Relaxed structures from a DFT study of interstitial Mg in As2Se3 (P21/c)

They can include metastable forms and reference structures, such as a clean host or a free molecule. Learned potentials proposed many of the starting structures, and made any amorphous part.

A periodic cell (As24MgSe36, charge +2), relaxed in r2SCAN+rVV10:
61
Lattice="0 9.9959 0 0.1042 0 12.0943 12.9675 0 0.0064" pbc="T T T"
Mg 2.179 0.002 0.02
As 3.823 6.635 0.18
As 8.088 6.745 0.157
As 12.445 6.766 0.168
Se 4.471 8.758 1.105
Se 8.711 8.805 1.194
Se 0.162 8.794 1.336
Se 6.226 2.014 1.455
Se 10.59 2.005 1.471
Se 1.988 2.214 1.464
Se 2.317 5.854 1.921
Se 6.536 5.93 1.877
Se 10.944 5.957 1.89
As 6.013 8.037 2.912
As 10.257 8.059 2.893
As 1.786 7.943 2.99
As 0.363 3.012 3.241
As 4.85 3.049 3.203
As 9.202 3.039 3.185
Se 12.901 0.836 4.187
Se 4.221 0.926 4.163
Se 8.61 0.923 4.185
Se 4.602 7.026 4.612
Se 8.883 7.012 4.599
Se 0.319 7.011 4.66
Se 10.826 3.784 4.841
Se 1.959 3.805 4.867
Se 6.427 3.8 4.871
As 2.684 1.743 5.857
As 11.391 1.703 5.904
As 7.103 1.754 5.908
As 10.293 8.235 6.208
As 1.745 8.251 6.246
As 6.003 8.28 6.208
Se 2.459 6.185 7.237
Se 10.982 6.187 7.236
Se 6.569 6.199 7.268
Se 4.105 2.984 7.443
Se 8.521 2.976 7.512
Se 12.795 2.956 7.499
Se 0.209 9.066 7.942
Se 8.785 9.06 7.929
Se 4.496 9.159 7.922
As 8.197 6.939 8.921
As 12.548 6.943 8.91
As 4.057 6.984 8.86
As 2.641 2.054 9.116
As 7.139 1.932 9.214
As 11.389 1.941 9.202
Se 6.467 4.035 10.224
Se 2.097 4.14 10.184
Se 10.87 4.054 10.229
Se 2.44 7.789 10.639
Se 6.811 7.969 10.638
Se 11.167 7.975 10.654
Se 4.271 1.204 10.768
Se 8.681 1.179 10.913
Se 12.94 1.221 11.001
As 4.956 3.232 11.94
As 9.321 3.233 11.95
As 0.587 3.353 11.92

A periodic cell (As24MgSe36), relaxed in r2SCAN+rVV10:
61
Lattice="0 9.9959 0 0.1042 0 12.0943 12.9675 0 0.0064" pbc="T T T"
Mg 2.191 0.169 0.207
As 12.55 6.459 0.155
As 3.724 6.654 0.179
As 8.155 6.68 0.151
Se 4.485 8.762 1.095
Se 8.855 8.724 1.178
Se 2.019 2.486 1.436
Se 0.256 9.006 1.429
Se 6.171 2.046 1.478
Se 10.615 1.954 1.502
Se 11.013 5.798 1.874
Se 6.559 5.929 1.867
Se 2.228 5.969 1.933
As 6.036 8.038 2.894
As 10.413 7.974 2.855
As 1.776 8.148 2.995
As 9.18 2.99 3.201
As 0.448 3.079 3.198
As 4.794 3.05 3.258
Se 8.561 0.884 4.221
Se 12.897 0.913 4.17
Se 4.23 0.936 4.263
Se 4.649 7.042 4.611
Se 8.952 7.005 4.552
Se 0.329 7.064 4.636
Se 6.424 3.819 4.892
Se 10.711 3.788 4.888
Se 2.006 3.852 4.886
As 11.412 1.725 5.911
As 2.631 1.787 5.913
As 7.072 1.776 5.938
As 10.366 8.179 6.19
As 6.041 8.27 6.232
As 1.704 8.264 6.259
Se 10.96 6.102 7.199
Se 2.502 6.215 7.242
Se 6.601 6.202 7.292
Se 12.807 2.917 7.539
Se 3.996 2.997 7.551
Se 8.504 2.972 7.559
Se 8.841 9.041 7.897
Se 4.523 9.191 7.933
Se 0.164 8.99 7.975
As 12.53 6.821 8.903
As 8.275 6.928 8.913
As 4.01 7.055 8.922
As 11.461 1.699 9.224
As 2.468 2.054 9.208
As 7.122 1.939 9.262
Se 1.893 4.233 10.189
Se 11 3.913 10.27
Se 6.49 4.054 10.271
Se 6.895 7.942 10.65
Se 11.152 7.697 10.658
Se 2.394 7.902 10.666
Se 4.183 1.288 10.8
Se 12.927 1.051 10.948
Se 8.676 1.164 10.942
As 0.295 3.575 11.857
As 9.373 3.202 11.985
As 4.93 3.305 11.977

A periodic cell (As24MgSe36, charge +1, atomic moments summing to 0.5 μB), relaxed in r2SCAN+rVV10:
61
Lattice="0 9.9959 0 0.1042 0 12.0943 12.9675 0 0.0064" pbc="T T T"
Mg 2.167 9.994 0.012
As 8.081 6.742 0.145
As 3.762 6.584 0.172
As 12.466 6.731 0.152
Se 4.435 8.738 1.102
Se 8.748 8.788 1.188
Se 0.181 8.808 1.357
Se 10.588 2.004 1.476
Se 6.231 2.053 1.464
Se 2.03 2.212 1.475
Se 2.276 5.826 1.905
Se 6.527 5.943 1.87
Se 10.954 5.913 1.861
As 10.289 8.02 2.881
As 5.985 8.057 2.893
As 1.793 7.986 2.983
As 0.397 2.995 3.238
As 9.201 3.028 3.198
As 4.856 3.064 3.216
Se 12.914 0.827 4.2
Se 4.243 0.928 4.183
Se 8.614 0.917 4.221
Se 0.325 7.008 4.638
Se 4.593 7.031 4.596
Se 8.898 6.989 4.58
Se 10.832 3.772 4.844
Se 1.973 3.801 4.873
Se 6.433 3.821 4.884
As 2.699 1.739 5.875
As 11.4 1.7 5.925
As 7.096 1.773 5.925
As 10.303 8.21 6.192
As 1.726 8.252 6.231
As 5.999 8.286 6.188
Se 2.452 6.19 7.231
Se 10.969 6.16 7.226
Se 6.562 6.212 7.266
Se 4.101 2.983 7.466
Se 8.504 2.997 7.532
Se 12.806 2.954 7.516
Se 0.184 9.067 7.921
Se 8.785 9.074 7.892
Se 4.482 9.165 7.907
As 12.542 6.928 8.894
As 4.03 6.998 8.864
As 8.197 6.959 8.907
As 2.635 2.008 9.123
As 11.415 1.925 9.22
As 7.111 1.966 9.232
Se 10.877 4.043 10.238
Se 6.449 4.075 10.248
Se 2.146 4.168 10.197
Se 2.398 7.786 10.626
Se 11.165 7.936 10.643
Se 6.814 7.981 10.633
Se 4.25 1.185 10.749
Se 8.652 1.198 10.925
Se 12.967 1.246 11.007
As 0.659 3.406 11.928
As 9.323 3.244 11.962
As 4.931 3.259 11.955

A periodic cell (As24MgSe36), relaxed in r2SCAN+rVV10:
61
Lattice="0 9.9959 0 0.1042 0 12.0943 12.9675 0 0.0064" pbc="T T T"
As 12.458 6.688 0.134
As 3.982 6.429 0.227
As 8.006 6.729 0.158
Se 8.723 8.772 1.182
Se 4.441 8.877 1.177
Se 0.196 8.729 1.32
Se 10.535 1.993 1.49
Se 2.044 2.111 1.472
Se 6.246 2.192 1.48
Se 2.406 5.764 1.893
Se 10.934 5.919 1.859
Se 6.398 6.011 1.862
As 1.864 7.956 2.935
As 10.277 8.021 2.868
As 5.933 8.21 2.894
As 0.433 2.94 3.226
As 9.146 3.015 3.213
As 4.882 3.102 3.235
Se 12.891 0.804 4.215
Se 8.578 0.909 4.236
Se 4.26 0.954 4.176
Se 0.358 6.998 4.596
Se 4.594 7.036 4.588
Se 8.898 6.976 4.573
Se 1.97 3.762 4.882
Se 6.461 3.847 4.922
Se 10.791 3.772 4.852
As 2.727 1.715 5.888
As 11.363 1.709 5.922
As 7.058 1.776 5.946
As 1.752 8.202 6.221
As 5.998 8.225 6.199
As 10.32 8.186 6.185
Se 2.396 6.132 7.238
Se 10.959 6.143 7.244
Se 6.661 6.17 7.255
Se 4.111 2.914 7.5
Se 12.763 2.933 7.535
Se 8.47 2.955 7.578
Se 0.176 9.04 7.891
Se 4.511 9.091 7.924
Se 8.823 9.062 7.903
As 3.967 6.942 8.894
As 12.56 6.922 8.888
As 8.214 6.961 8.93
As 2.666 1.838 9.148
As 11.388 1.91 9.249
As 7.022 1.962 9.277
Se 2.221 4.057 10.211
Se 10.842 4.019 10.273
Se 6.434 4.138 10.284
Se 11.177 7.939 10.649
Se 6.785 7.989 10.626
Se 4.204 0.986 10.686
Se 2.404 7.577 10.668
Se 8.58 1.194 10.945
Se 12.953 1.221 11.034
As 0.723 3.351 11.935
As 9.259 3.239 11.985
As 4.889 3.448 11.981
Mg 2.278 9.859 12.004

A periodic cell (As48MgSe72, charge +2), relaxed in r2SCAN+rVV10:
121
Lattice="0.1042 9.9959 12.0943 -0.1042 9.9959 -12.0943 -12.9675 9.9959 -0.0064" pbc="T T T"
Se -2.534 12.005 -10.637
Se -6.46 15.892 -10.23
As -11.377 18.026 -9.25
As -3.943 13.007 -8.908
Se -4.53 10.886 -7.916
Se -0.22 10.887 -7.929
Se -12.781 17.019 -7.511
Se -8.464 17.017 -7.518
Se -6.664 13.782 -7.232
Se -2.373 13.782 -7.23
As -6.026 11.724 -6.18
As -1.732 11.711 -6.21
As -10.384 21.72 -6.236
As -2.755 8.251 -5.919
As -11.369 18.236 -5.924
As -7.069 18.253 -5.933
Se -2.123 6.193 -4.863
Se -10.702 16.176 -4.877
Se -2.081 16.18 -4.865
Se -6.486 16.192 -4.848
Se -8.979 12.948 -4.598
Se -4.624 12.955 -4.583
Se -0.339 12.972 -4.606
Se -8.986 22.99 -4.642
Se -4.248 9.091 -4.181
Se -12.877 19.065 -4.187
Se -8.578 19.112 -4.196
Se -4.258 19.057 -4.179
As -9.07 16.946 -3.28
As -4.836 6.973 -3.187
As -0.534 6.951 -3.209
As -4.853 16.937 -3.2
As -0.512 16.954 -3.187
As -10.458 22.057 -2.975
As -10.376 11.941 -2.854
As -6.04 11.95 -2.855
As -1.732 11.957 -2.897
As -6.003 21.946 -2.881
Se -2.325 4.082 -1.868
Se -10.97 14.064 -1.879
Se -6.629 14.072 -1.872
Se -2.273 14.058 -1.867
Se -10.998 24.151 -1.912
Se -6.247 7.975 -1.458
Se -10.626 17.772 -1.467
Se -6.248 17.949 -1.474
Se -1.936 17.951 -1.468
Se -1.887 7.997 -1.443
Se -8.83 21.194 -1.328
Se -0.159 1.18 -1.178
Se -8.786 11.173 -1.193
Se -4.453 11.183 -1.188
Se -4.467 21.182 -1.185
Se -0.156 11.239 -1.109
As -12.497 23.357 -0.172
As -3.821 3.247 -0.133
As -12.478 13.233 -0.148
As -8.147 13.227 -0.149
As -3.824 13.237 -0.143
As -8.172 23.229 -0.137
Mg -10.814 19.987 0.001
As -4.858 6.736 0.135
As -0.509 6.747 0.135
As -4.857 16.735 0.136
As -0.53 16.748 0.141
As -9.166 26.737 0.139
As -9.145 16.61 0.164
Se -8.515 18.734 1.101
Se -8.521 8.8 1.18
Se -4.219 8.794 1.187
Se -4.226 18.789 1.181
Se -12.858 28.795 1.182
Se -12.81 18.777 1.317
Se -6.796 21.98 1.445
Se -11.08 12.012 1.453
Se -6.741 12.025 1.462
Se -2.434 12.018 1.464
Se -11.018 22.197 1.459
Se -1.99 5.939 1.875
Se -10.641 15.822 1.909
Se -6.405 15.916 1.863
Se -2.049 15.898 1.862
Se -10.677 25.9 1.865
As -6.948 8.022 2.846
As -2.638 18.02 2.847
As -2.678 8.033 2.88
As -6.94 18.018 2.894
As -11.184 17.918 2.965
As -12.508 13.011 3.168
As -8.161 13.021 3.183
As -3.828 13.031 3.191
As -8.149 23.026 3.209
As -12.601 23.01 3.274
Se -0.118 10.846 4.195
Se -8.754 10.896 4.162
Se -4.424 10.914 4.175
Se -8.778 20.907 4.174
Se -4.051 6.997 4.602
Se -12.655 16.984 4.632
Se -8.333 17.007 4.603
Se -4.053 17.017 4.577
Se -10.94 13.787 4.848
Se -2.196 13.773 4.846
Se -6.592 13.797 4.86
Se -10.968 23.789 4.868
As -5.933 11.744 5.9
As -1.622 11.712 5.934
As -10.289 21.729 5.91
As -2.642 8.236 6.193
As -11.255 18.252 6.227
As -6.938 18.265 6.208
Se -10.594 16.19 7.237
Se -6.3 16.193 7.228
Se -0.223 12.946 7.517
Se -4.522 12.981 7.491
Se -12.783 19.079 7.922
Se -8.45 19.09 7.926
As -9.027 16.966 8.916
As -1.632 11.947 9.252
Se -6.582 14.044 10.22
Se -10.457 17.964 10.631

A periodic cell (As48MgSe72), relaxed in r2SCAN+rVV10:
121
Lattice="0.1042 9.9959 12.0943 -0.1042 9.9959 -12.0943 -12.9675 9.9959 -0.0064" pbc="T T T"
Se -2.496 11.978 -10.611
Se -6.433 15.875 -10.26
As -11.39 18.029 -9.253
As -3.897 12.998 -8.892
Se -4.506 10.882 -7.896
Se -0.188 10.866 -7.897
Se -12.782 16.996 -7.524
Se -8.457 16.988 -7.538
Se -6.634 13.784 -7.218
Se -2.33 13.772 -7.214
As -6.01 11.723 -6.166
As -1.707 11.699 -6.188
As -10.381 21.716 -6.208
As -2.763 8.215 -5.934
As -11.391 18.227 -5.927
As -7.071 18.225 -5.94
Se -2.145 6.162 -4.882
Se -10.698 16.178 -4.879
Se -2.121 16.164 -4.853
Se -6.497 16.176 -4.841
Se -8.998 12.937 -4.578
Se -0.323 12.95 -4.568
Se -4.622 12.952 -4.558
Se -8.989 22.975 -4.599
Se -4.258 9.098 -4.215
Se -12.911 19.056 -4.216
Se -8.585 19.117 -4.217
Se -4.274 19.056 -4.204
As -0.568 6.936 -3.202
As -4.802 6.985 -3.184
As -4.868 16.948 -3.204
As -0.539 16.937 -3.192
As -9.125 16.986 -3.242
As -1.706 11.914 -2.857
As -10.458 22.029 -2.936
As -10.415 11.898 -2.847
As -6.053 11.948 -2.839
As -5.967 21.951 -2.85
Se -10.987 14.045 -1.851
Se -11.011 24.141 -1.908
Se -2.162 4.031 -1.796
Se -2.266 14.027 -1.84
Se -6.663 14.059 -1.845
Se -1.907 7.924 -1.458
Se -6.221 7.979 -1.462
Se -10.704 17.816 -1.477
Se -1.965 17.896 -1.455
Se -6.263 17.955 -1.47
Se -8.826 21.193 -1.283
Se -8.798 11.135 -1.213
Se -4.465 11.163 -1.177
Se -4.42 21.209 -1.161
Se -0.159 11.207 -1.063
As -12.512 23.368 -0.161
As -3.733 3.278 -0.119
As -12.516 13.237 -0.141
As -8.192 13.184 -0.133
As -3.827 13.214 -0.123
As -8.158 23.241 -0.122
As -0.518 6.523 0.063
As -4.804 6.733 0.113
As -9.3 16.496 0.124
As -4.884 16.72 0.132
As -0.542 16.717 0.141
As -9.18 26.729 0.13
Mg -10.791 20.015 0.156
Se -8.572 18.635 1.096
Se -8.515 8.784 1.176
Se -4.18 8.779 1.205
Se -4.241 18.77 1.181
Se -12.869 28.781 1.178
Se -12.74 18.929 1.444
Se -11.071 11.974 1.456
Se -6.759 11.985 1.468
Se -2.442 11.998 1.485
Se -6.788 21.994 1.462
Se -10.979 22.33 1.461
Se -2.025 5.86 1.783
Se -10.832 15.752 1.756
Se -6.416 15.885 1.855
Se -2.054 15.871 1.867
Se -10.692 25.903 1.863
As -6.93 7.993 2.828
As -2.656 17.994 2.844
As -2.607 8.01 2.858
As -11.219 18.003 2.947
As -7 17.987 2.878
As -12.473 12.982 3.163
As -8.176 12.981 3.194
As -3.834 13.001 3.225
As -8.134 23.032 3.239
As -12.595 23 3.285
Se -0.123 10.832 4.196
Se -8.74 10.864 4.204
Se -4.424 10.881 4.209
Se -8.769 20.908 4.188
Se -4.023 6.978 4.566
Se -12.701 17.006 4.611
Se -8.356 16.976 4.612
Se -4.075 16.989 4.561
Se -10.907 13.776 4.845
Se -6.606 13.782 4.868
Se -2.215 13.775 4.859
Se -10.97 23.778 4.891
As -5.924 11.744 5.929
As -10.291 21.715 5.927
As -1.585 11.723 5.962
As -2.644 8.214 6.168
As -11.31 18.219 6.196
As -6.948 18.228 6.197
Se -10.611 16.174 7.242
Se -6.289 16.18 7.249
Se -0.189 12.926 7.54
Se -4.51 12.99 7.511
Se -12.807 19.067 7.93
Se -8.462 19.087 7.909
As -9.042 16.965 8.901
As -1.579 11.843 9.253
Se -6.566 14.051 10.233
Se -10.479 17.945 10.627
Se -0.006 11.086 10.863

A periodic cell (As48MgSe72, charge +1, atomic moments summing to 0.5 μB), relaxed in r2SCAN+rVV10:
121
Lattice="0.1042 9.9959 12.0943 -0.1042 9.9959 -12.0943 -12.9675 9.9959 -0.0064" pbc="T T T"
Se -2.503 12.01 -10.638
Se -6.469 15.897 -10.244
As -11.377 18.057 -9.251
As -3.913 13.01 -8.908
Se -4.493 10.892 -7.907
Se -0.19 10.885 -7.926
Se -12.776 17.033 -7.515
Se -8.468 17.026 -7.526
Se -6.624 13.791 -7.238
Se -2.341 13.792 -7.234
As -5.996 11.738 -6.175
As -1.695 11.728 -6.203
As -10.348 21.726 -6.231
As -2.752 8.255 -5.924
As -11.369 18.252 -5.931
As -7.071 18.26 -5.946
Se -2.124 6.203 -4.86
Se -10.693 16.197 -4.88
Se -2.079 16.188 -4.86
Se -6.492 16.204 -4.849
Se -8.942 12.955 -4.59
Se -4.596 12.973 -4.579
Se -0.299 12.982 -4.602
Se -8.951 22.972 -4.632
Se -4.255 9.104 -4.192
Se -12.878 19.084 -4.197
Se -8.574 19.138 -4.199
Se -4.257 19.073 -4.187
As -9.073 16.978 -3.273
As -4.832 6.985 -3.19
As -0.528 6.968 -3.213
As -4.857 16.955 -3.206
As -0.511 16.975 -3.186
As -10.429 22.028 -2.969
As -10.343 11.929 -2.855
As -1.682 11.958 -2.886
As -5.973 21.951 -2.876
As -6.004 11.965 -2.846
Se -2.273 4.095 -1.853
Se -10.92 14.07 -1.866
Se -6.608 14.083 -1.859
Se -2.227 14.068 -1.857
Se -10.944 24.161 -1.882
Se -6.243 7.985 -1.46
Se -10.65 17.759 -1.466
Se -6.249 17.964 -1.475
Se -1.933 17.961 -1.463
Se -1.877 7.996 -1.445
Se -8.824 21.182 -1.341
Se -0.108 1.184 -1.188
Se -8.753 11.161 -1.207
Se -4.412 11.196 -1.185
Se -4.421 21.198 -1.19
Se -0.121 11.248 -1.101
As -12.449 23.401 -0.165
As -3.785 3.264 -0.133
As -8.134 13.225 -0.146
As -3.78 13.25 -0.137
As -12.434 13.255 -0.145
As -8.147 23.26 -0.124
Mg -10.805 19.993 0.002
As -4.854 6.737 0.129
As -0.496 6.724 0.118
As -4.865 16.741 0.134
As -0.513 16.766 0.142
As -9.179 26.731 0.135
As -9.168 16.58 0.152
Se -8.524 18.74 1.098
Se -8.534 8.81 1.182
Se -4.22 8.794 1.188
Se -4.232 18.795 1.181
Se -12.859 28.825 1.193
Se -12.786 18.81 1.338
Se -6.765 21.995 1.441
Se -11.039 12.023 1.459
Se -6.714 12.027 1.459
Se -2.395 12.026 1.471
Se -10.963 22.235 1.454
Se -1.981 5.94 1.862
Se -10.673 15.822 1.862
Se -6.418 15.922 1.852
Se -2.037 15.908 1.856
Se -10.694 25.914 1.857
As -6.957 8.034 2.834
As -2.641 18.026 2.842
As -2.666 8.038 2.871
As -6.964 18.031 2.883
As -11.183 17.966 2.957
As -12.471 13.011 3.172
As -8.136 13.014 3.181
As -3.788 13.033 3.203
As -8.116 23.024 3.21
As -12.543 23.007 3.264
Se -0.07 10.849 4.194
Se -8.721 10.888 4.164
Se -4.388 10.914 4.183
Se -8.736 20.904 4.182
Se -4.037 7.007 4.597
Se -12.661 17.018 4.619
Se -8.346 17.008 4.598
Se -4.049 17.018 4.575
Se -10.9 13.791 4.845
Se -2.154 13.785 4.845
Se -6.566 13.8 4.855
Se -10.92 23.788 4.868
As -1.572 11.73 5.943
As -5.907 11.751 5.9
As -10.245 21.733 5.92
As -2.632 8.242 6.19
As -11.267 18.261 6.218
As -6.948 18.26 6.2
Se -10.608 16.2 7.238
Se -6.299 16.196 7.23
Se -4.501 12.987 7.492
Se -0.176 12.962 7.522
Se -12.786 19.102 7.922
Se -8.453 19.105 7.923
As -9.036 16.978 8.91
As -1.581 11.955 9.256
Se -6.56 14.05 10.223
Se -10.468 17.965 10.624

A periodic cell (As24MgSe36, charge +2), relaxed in HSE06:
61
Lattice="0 9.9959 0 0.1042 0 12.0943 12.9675 0 0.0064" pbc="T T T"
Mg 2.173 0 0.015
As 3.811 6.641 0.191
As 8.083 6.754 0.171
As 12.45 6.775 0.171
Se 4.456 8.748 1.108
Se 8.71 8.802 1.199
Se 0.164 8.79 1.327
Se 6.208 2.038 1.463
Se 10.573 2.039 1.474
Se 1.972 2.225 1.459
Se 2.304 5.879 1.918
Se 6.522 5.972 1.874
Se 10.942 5.992 1.88
As 5.997 8.062 2.906
As 10.258 8.072 2.883
As 1.773 7.958 2.975
As 0.393 3.013 3.245
As 9.208 3.05 3.199
As 4.855 3.061 3.21
Se 12.906 0.866 4.194
Se 4.23 0.956 4.17
Se 8.617 0.953 4.195
Se 8.905 7.043 4.596
Se 4.616 7.058 4.61
Se 0.337 7.03 4.657
Se 10.823 3.777 4.847
Se 1.979 3.796 4.862
Se 6.428 3.799 4.869
As 2.69 1.749 5.853
As 11.39 1.711 5.895
As 7.098 1.759 5.896
As 10.3 8.229 6.215
As 6.007 8.274 6.215
As 1.739 8.245 6.251
Se 2.445 6.196 7.242
Se 10.977 6.189 7.24
Se 6.57 6.208 7.264
Se 4.089 2.964 7.448
Se 8.495 2.944 7.513
Se 12.78 2.927 7.5
Se 0.199 9.037 7.934
Se 8.78 9.03 7.917
Se 4.491 9.123 7.915
As 8.19 6.931 8.909
As 12.544 6.93 8.902
As 4.031 6.979 8.86
As 2.654 2.035 9.13
As 7.141 1.918 9.227
As 11.401 1.92 9.205
Se 6.463 3.999 10.232
Se 10.878 4.012 10.235
Se 2.119 4.114 10.186
Se 2.457 7.774 10.646
Se 6.827 7.94 10.636
Se 11.187 7.951 10.647
Se 4.268 1.206 10.775
Se 8.686 1.18 10.911
Se 12.949 1.238 10.998
As 4.95 3.219 11.938
As 9.319 3.227 11.938
As 0.611 3.346 11.911

A periodic cell (As24MgSe36, charge +1, net moment 1 μB), relaxed in HSE06:
61
Lattice="0 9.9959 0 0.1042 0 12.0943 12.9675 0 0.0064" pbc="T T T"
Mg 2.166 0 0.011
As 3.751 6.583 0.176
As 12.475 6.742 0.155
As 8.074 6.753 0.167
Se 4.422 8.723 1.106
Se 8.743 8.793 1.19
Se 0.19 8.807 1.355
Se 10.573 2.032 1.479
Se 6.22 2.08 1.47
Se 2.015 2.229 1.474
Se 10.95 5.948 1.845
Se 2.262 5.852 1.896
Se 6.507 5.977 1.866
As 10.288 8.035 2.864
As 5.978 8.082 2.885
As 1.787 8.004 2.971
As 0.424 2.989 3.246
As 9.212 3.035 3.212
As 4.862 3.074 3.22
Se 12.916 0.843 4.2
Se 8.615 0.946 4.228
Se 4.246 0.965 4.192
Se 0.346 7.035 4.638
Se 8.916 7.022 4.574
Se 4.611 7.061 4.59
Se 10.834 3.774 4.849
Se 1.989 3.796 4.872
Se 6.438 3.814 4.88
As 2.693 1.743 5.869
As 11.401 1.711 5.908
As 7.09 1.776 5.916
As 1.736 8.249 6.231
As 10.314 8.214 6.184
As 5.995 8.278 6.197
Se 2.439 6.199 7.232
Se 10.962 6.182 7.232
Se 6.563 6.221 7.264
Se 12.788 2.925 7.515
Se 4.081 2.956 7.465
Se 8.483 2.963 7.534
Se 0.181 9.02 7.911
Se 8.784 9.027 7.877
Se 4.482 9.144 7.907
As 8.185 6.947 8.905
As 12.537 6.914 8.897
As 4.004 7.002 8.86
As 2.639 1.988 9.132
As 11.425 1.898 9.221
As 7.113 1.953 9.245
Se 10.891 3.999 10.246
Se 2.162 4.138 10.208
Se 6.449 4.038 10.265
Se 2.415 7.769 10.632
Se 11.172 7.906 10.642
Se 6.826 7.953 10.636
Se 4.242 1.191 10.75
Se 8.659 1.199 10.921
Se 12.978 1.263 11.003
As 0.673 3.408 11.928
As 4.923 3.248 11.957
As 9.325 3.236 11.95

A periodic cell (As24MgSe36), relaxed in HSE06:
61
Lattice="0 9.9959 0 0.1042 0 12.0943 12.9675 0 0.0064" pbc="T T T"
As 12.565 6.42 0.143
Mg 2.175 0.191 0.225
As 3.711 6.666 0.193
As 8.152 6.695 0.167
Se 4.474 8.753 1.097
Se 8.855 8.725 1.178
Se 2.003 2.515 1.444
Se 0.269 9.029 1.434
Se 10.6 1.987 1.515
Se 6.148 2.077 1.492
Se 10.997 5.798 1.853
Se 2.219 5.989 1.93
Se 6.547 5.969 1.859
As 10.435 7.964 2.82
As 6.025 8.066 2.881
As 1.77 8.15 2.98
As 9.183 3.002 3.213
As 0.465 3.076 3.22
As 4.793 3.067 3.264
Se 8.565 0.914 4.227
Se 12.894 0.933 4.172
Se 4.23 0.97 4.265
Se 8.981 7.04 4.534
Se 0.352 7.079 4.633
Se 4.667 7.075 4.608
Se 2.017 3.843 4.896
Se 6.426 3.813 4.88
Se 10.711 3.777 4.893
As 11.417 1.73 5.902
As 2.634 1.786 5.909
As 7.064 1.777 5.921
As 10.369 8.178 6.189
As 6.043 8.262 6.242
As 1.701 8.256 6.261
Se 10.96 6.111 7.188
Se 2.487 6.228 7.248
Se 6.606 6.206 7.287
Se 12.791 2.89 7.534
Se 8.47 2.936 7.553
Se 3.976 2.974 7.562
Se 8.84 9.01 7.887
Se 4.522 9.157 7.926
Se 0.165 8.959 7.974
As 12.533 6.807 8.88
As 8.271 6.919 8.9
As 3.983 7.052 8.925
As 11.499 1.706 9.246
As 2.465 2.065 9.231
As 7.124 1.927 9.279
Se 1.866 4.216 10.183
Se 11.032 3.897 10.275
Se 6.474 4.019 10.275
Se 6.913 7.917 10.642
Se 11.172 7.632 10.651
Se 2.41 7.889 10.673
Se 4.175 1.3 10.814
Se 8.691 1.178 10.941
Se 12.94 1.029 10.956
As 0.279 3.567 11.871
As 9.402 3.207 11.966
As 4.918 3.292 11.973

A periodic cell (As24MgSe36, charge +2), relaxed in DD-RSH-CAM:
61
Lattice="0 9.9959 0 0.1042 0 12.0943 12.9675 0 0.0064" pbc="T T T"
Mg 2.173 0 0.015
As 3.812 6.642 0.192
As 8.084 6.756 0.172
As 12.45 6.777 0.172
Se 4.454 8.748 1.109
Se 8.71 8.804 1.2
Se 0.166 8.791 1.328
Se 6.206 2.036 1.462
Se 10.572 2.038 1.473
Se 1.97 2.223 1.457
Se 2.305 5.879 1.918
Se 6.522 5.974 1.874
Se 10.943 5.994 1.88
As 5.996 8.063 2.906
As 10.258 8.073 2.883
As 1.771 7.957 2.976
As 0.394 3.014 3.244
As 4.856 3.062 3.209
As 9.209 3.05 3.198
Se 12.906 0.868 4.193
Se 4.229 0.958 4.17
Se 8.617 0.955 4.195
Se 8.908 7.042 4.597
Se 4.617 7.058 4.611
Se 0.338 7.028 4.658
Se 10.824 3.779 4.845
Se 1.979 3.798 4.861
Se 6.427 3.8 4.868
As 11.39 1.713 5.893
As 2.69 1.751 5.851
As 7.097 1.761 5.894
As 10.301 8.226 6.217
As 6.008 8.273 6.217
As 1.739 8.242 6.253
Se 2.445 6.194 7.243
Se 10.977 6.188 7.241
Se 6.569 6.207 7.266
Se 4.088 2.966 7.447
Se 8.493 2.945 7.513
Se 12.779 2.928 7.499
Se 0.2 9.035 7.934
Se 8.78 9.028 7.917
Se 4.492 9.121 7.916
As 8.189 6.931 8.91
As 12.543 6.93 8.903
As 4.03 6.979 8.861
As 2.656 2.037 9.129
As 7.141 1.917 9.227
As 11.402 1.919 9.204
Se 6.463 3.997 10.231
Se 10.877 4.01 10.234
Se 2.119 4.114 10.185
Se 2.458 7.776 10.648
Se 6.828 7.942 10.637
Se 11.188 7.953 10.648
Se 4.266 1.205 10.774
Se 8.686 1.179 10.909
Se 12.95 1.238 10.997
As 4.95 3.217 11.937
As 9.318 3.224 11.937
As 0.61 3.346 11.909

A periodic cell (As24MgSe36, charge +1, net moment 1 μB), relaxed in DD-RSH-CAM:
61
Lattice="0 9.9959 0 0.1042 0 12.0943 12.9675 0 0.0064" pbc="T T T"
Mg 2.166 0 0.011
As 3.752 6.584 0.177
As 12.474 6.745 0.156
As 8.073 6.755 0.168
Se 4.42 8.724 1.107
Se 8.743 8.794 1.191
Se 0.191 8.808 1.355
Se 10.572 2.031 1.479
Se 6.22 2.079 1.469
Se 2.013 2.228 1.471
Se 10.95 5.951 1.845
Se 2.263 5.855 1.896
Se 6.507 5.979 1.866
As 10.287 8.037 2.865
As 5.977 8.084 2.885
As 1.784 8.004 2.972
As 0.425 2.989 3.245
As 9.214 3.035 3.212
As 4.863 3.074 3.219
Se 12.915 0.845 4.2
Se 8.615 0.948 4.228
Se 4.246 0.966 4.192
Se 0.347 7.033 4.639
Se 8.918 7.021 4.574
Se 4.612 7.061 4.59
Se 10.835 3.775 4.847
Se 1.989 3.797 4.871
Se 6.437 3.816 4.879
As 2.692 1.746 5.868
As 11.401 1.712 5.907
As 7.089 1.779 5.915
As 1.737 8.247 6.232
As 10.315 8.212 6.185
As 5.996 8.276 6.198
Se 2.439 6.198 7.233
Se 10.963 6.18 7.233
Se 6.562 6.219 7.266
Se 12.786 2.925 7.515
Se 4.08 2.958 7.464
Se 8.481 2.965 7.533
Se 0.182 9.018 7.91
Se 8.784 9.026 7.876
Se 4.483 9.142 7.908
As 8.184 6.947 8.905
As 12.535 6.914 8.898
As 4.003 7.002 8.861
As 2.641 1.989 9.131
As 11.426 1.897 9.221
As 7.113 1.951 9.244
Se 10.891 3.997 10.246
Se 2.161 4.135 10.208
Se 6.449 4.035 10.265
Se 2.417 7.77 10.634
Se 11.173 7.908 10.643
Se 6.827 7.954 10.636
Se 4.24 1.191 10.75
Se 8.659 1.198 10.92
Se 12.979 1.263 11.002
As 9.325 3.234 11.95
As 0.671 3.406 11.927
As 4.924 3.246 11.956
